Relaxed structures: GeSiCSn

Hydrostatic pressure was applied to GeSiCSn. The atoms and the lattice relaxed at each pressure.

GeSiCSn (Pmm2), unstable to distortion according to a learned potential, relaxed in PBEsol (VASP):
{"group": "Pmm2", "cell": {"a": 3.146, "b": 4.04, "c": 5.644}, "sites": [["C", "1c", 0.5, 0, 0.2289], ["Ge", "1b", 0, 0.5, 0.8145], ["Si", "1a", 0, 0, 0.0485], ["Sn", "1d", 0.5, 0.5, 0.4081]]}

GeSiCSn (Pmm2), at 5 GPa, relaxed in PBEsol (VASP):
{"group": "Pmm2", "cell": {"a": 3.102, "b": 4.0, "c": 5.493}, "sites": [["C", "1c", 0.5, 0, 0.2324], ["Ge", "1b", 0, 0.5, 0.8139], ["Si", "1a", 0, 0, 0.0462], ["Sn", "1d", 0.5, 0.5, 0.4075]]}

GeSiCSn (Pmm2), at 10 GPa, relaxed in PBEsol (VASP):
{"group": "Pmm2", "cell": {"a": 3.072, "b": 3.975, "c": 5.349}, "sites": [["C", "1c", 0.5, 0, 0.2355], ["Ge", "1b", 0, 0.5, 0.8136], ["Si", "1a", 0, 0, 0.0442], ["Sn", "1d", 0.5, 0.5, 0.4066]]}

GeSiCSn (Pmm2), at 15 GPa, relaxed in PBEsol (VASP):
{"group": "Pmm2", "cell": {"a": 3.035, "b": 3.959, "c": 5.243}, "sites": [["C", "1c", 0.5, 0, 0.2385], ["Ge", "1b", 0, 0.5, 0.8142], ["Si", "1a", 0, 0, 0.0424], ["Sn", "1d", 0.5, 0.5, 0.4049]]}
